Relaxed structures: BiSe

In BiSe, a fraction x of the Bi atoms was replaced by Y. Every composition used one cell of 8 atoms with 4 of these sites, and the atoms and the lattice relaxed.

BiSe (Fm-3m), relaxed in PBEsol (GPAW):
{"group": "Fm-3m", "cell": {"a": 6.058}, "sites": [["Bi", "4a", 0, 0, 0], ["Se", "4b", 0, 0, 0.5]]}

YBiSe2 (P4/mmm), relaxed in PBEsol (GPAW):
{"group": "P4/mmm", "cell": {"a": 4.161, "c": 5.982}, "sites": [["Bi", "1d", 0.5, 0.5, 0.5], ["Se", "1b", 0, 0, 0.5], ["Se", "1c", 0.5, 0.5, 0], ["Y", "1a", 0, 0, 0]]}
